Relaxed structures: MgCdZnO3

In MgCdZnO3, a fraction x of the Zn atoms was replaced by Hg. Every composition used one cell of 12 atoms with 2 of these sites, and the atoms and the lattice relaxed.

MgCdZnO3 (Cm), relaxed in LDA (CP2K):
{"group": "Cm", "cell": {"a": 14.31, "b": 3.304, "c": 6.715, "beta": 103.49}, "sites": [["Cd", "2a", 0.1714, 0.5, 0.8285], ["Cd", "2a", 0.4902, 0.5, 0.9976], ["Mg", "2a", 0.1673, 0.5, 0.3415], ["Mg", "2a", 0.3321, 0, 0.1826], ["O", "2a", 0.0764, 0.5, 0.5237], ["O", "2a", 0.0909, 0.5, 0.0608], ["O", "2a", 0.2463, 0, 0.3782], ["O", "2a", 0.2733, 0, 0.8837], ["O", "2a", 0.4074, 0.5, 0.2287], ["O", "2a", 0.4119, 0.5, 0.68], ["Zn", "2a", 0.3343, 0, 0.6512], ["Zn", "2a", 0.4985, 0.5, 0.4936]]}

Mg2Cd2ZnHgO6 (Cm), relaxed in PBEsol (VASP):
{"group": "Cm", "cell": {"a": 14.697, "b": 3.374, "c": 6.986, "beta": 103.99}, "sites": [["Cd", "2a", 0.0089, 0, 0.988], ["Cd", "2a", 0.3401, 0, 0.172], ["Hg", "2a", 0.1703, 0.5, 0.3456], ["Mg", "2a", 0.1672, 0.5, 0.8166], ["Mg", "2a", 0.3332, 0, 0.6699], ["O", "2a", 0.0627, 0, 0.3062], ["O", "2a", 0.0927, 0, 0.7674], ["O", "2a", 0.2398, 0.5, 0.0955], ["O", "2a", 0.2602, 0.5, 0.6526], ["O", "2a", 0.4125, 0, 0.9365], ["O", "2a", 0.4173, 0, 0.4854], ["Zn", "2a", 0.4949, 0.5, 0.5143]]}

Mg2Cd2ZnHgO6 (Cm), relaxed in LDA (CP2K):
{"group": "Cm", "cell": {"a": 14.634, "b": 3.343, "c": 6.919, "beta": 104.17}, "sites": [["Cd", "2a", 0.1591, 0.5, 0.8277], ["Cd", "2a", 0.4916, 0.5, 0.011], ["Hg", "2a", 0.3307, 0, 0.6581], ["Mg", "2a", 0.1673, 0.5, 0.3328], ["Mg", "2a", 0.3326, 0, 0.1832], ["O", "2a", 0.0813, 0.5, 0.5145], ["O", "2a", 0.0876, 0.5, 0.0634], ["O", "2a", 0.2407, 0, 0.35], ["O", "2a", 0.2591, 0, 0.9022], ["O", "2a", 0.408, 0.5, 0.2312], ["O", "2a", 0.4371, 0.5, 0.6915], ["Zn", "2a", 0.0048, 0, 0.4844]]}

MgCdHgO3 (Cm), relaxed in PBEsol (VASP):
{"group": "Cm", "cell": {"a": 15.22, "b": 3.435, "c": 7.061, "beta": 103.15}, "sites": [["Cd", "2a", 0.1657, 0.5, 0.8474], ["Cd", "2a", 0.4943, 0.5, 0.0091], ["Hg", "2a", 0.0051, 0, 0.4885], ["Hg", "2a", 0.3179, 0, 0.6465], ["Mg", "2a", 0.172, 0.5, 0.3246], ["Mg", "2a", 0.3323, 0, 0.1731], ["O", "2a", 0.0862, 0.5, 0.0692], ["O", "2a", 0.1064, 0.5, 0.5352], ["O", "2a", 0.242, 0, 0.3373], ["O", "2a", 0.258, 0, 0.9059], ["O", "2a", 0.3997, 0.5, 0.2051], ["O", "2a", 0.4205, 0.5, 0.708]]}

MgCdHgO3 (Cm), relaxed in LDA (CP2K):
{"group": "Cm", "cell": {"a": 15.147, "b": 3.399, "c": 6.989, "beta": 103.0}, "sites": [["Cd", "2a", 0.1655, 0.5, 0.8482], ["Cd", "2a", 0.4946, 0.5, 0.0068], ["Hg", "2a", 0.0046, 0, 0.487], ["Hg", "2a", 0.3181, 0, 0.6471], ["Mg", "2a", 0.1718, 0.5, 0.3268], ["Mg", "2a", 0.3332, 0, 0.1728], ["O", "2a", 0.086, 0.5, 0.0696], ["O", "2a", 0.1047, 0.5, 0.5373], ["O", "2a", 0.2426, 0, 0.3386], ["O", "2a", 0.2578, 0, 0.9048], ["O", "2a", 0.4011, 0.5, 0.2048], ["O", "2a", 0.4199, 0.5, 0.7063]]}
